Relaxed structures: CsInO2

In CsInO2, every In atom was replaced by As, Y, La or Au. Each began in the structure of CsInO2, and the atoms and the lattice relaxed within its symmetry.

CsYO2 (P63/mmc), relaxed in PBEsol (VASP):
{"group": "P6_3/mmc", "cell": {"a": 3.506, "c": 13.496}, "sites": [["Cs", "2c", "1/3", "2/3", 0.25], ["O", "4f", "1/3", "2/3", 0.5828], ["Y", "2a", 0, 0, 0]]}

CsLaO2 (P63/mmc), held on the lattice of CsInO2, relaxed in PBEsol (VASP):
{"group": "P6_3/mmc", "cell": {"a": 3.416, "c": 13.225}, "sites": [["Cs", "2c", "1/3", "2/3", 0.25], ["La", "2a", 0, 0, 0], ["O", "4f", "1/3", "2/3", 0.5946]]}
